Relaxed structures: Ru4Rh

The amount of Pt in Ru4Rh was varied, by putting it in place of one Rh atom in cells of 30 and 20 atoms. In each cell the atoms and the lattice relaxed.

Ru4Rh (P63/mmc), relaxed in PBE (VASP):
{"group": "P6_3/mmc", "cell": {"a": 2.722, "c": 21.531}, "sites": [["Rh", "2d", "1/3", "2/3", 0.75], ["Ru", "4f", "1/3", "2/3", 0.1481], ["Ru", "4f", "1/3", "2/3", 0.5499]]}

Pt substituting for Rh in Ru4Rh (P63/mmc), 16.7% Pt, relaxed in PBE (VASP):
{"group": "P-62m", "cell": {"a": 4.716, "c": 21.591}, "sites": [["Pt", "1b", 0, 0, 0.5], ["Rh", "2d", "1/3", "2/3", 0.5], ["Rh", "3f", 0, 0.3334, 0], ["Ru", "2e", 0, 0, 0.1014], ["Ru", "2e", 0, 0, 0.2993], ["Ru", "4h", "1/3", "2/3", 0.1013], ["Ru", "4h", "1/3", "2/3", 0.2992], ["Ru", "6i", 0, 0.3334, 0.1997], ["Ru", "6i", 0, 0.3343, 0.3971]]}

Pt substituting for Rh in Ru4Rh (P63/mmc), 25% Pt, relaxed in PBE (VASP):
{"group": "P-6m2", "cell": {"a": 2.726, "c": 43.203}, "sites": [["Pt", "1a", 0, 0, 0], ["Rh", "1b", 0, 0, 0.5], ["Rh", "2h", "1/3", "2/3", 0.251], ["Ru", "2g", 0, 0, 0.1016], ["Ru", "2g", 0, 0, 0.2004], ["Ru", "2g", 0, 0, 0.3018], ["Ru", "2g", 0, 0, 0.4004], ["Ru", "2h", "1/3", "2/3", 0.0533], ["Ru", "2h", "1/3", "2/3", 0.1513], ["Ru", "2h", "1/3", "2/3", 0.3506], ["Ru", "2h", "1/3", "2/3", 0.4493]]}
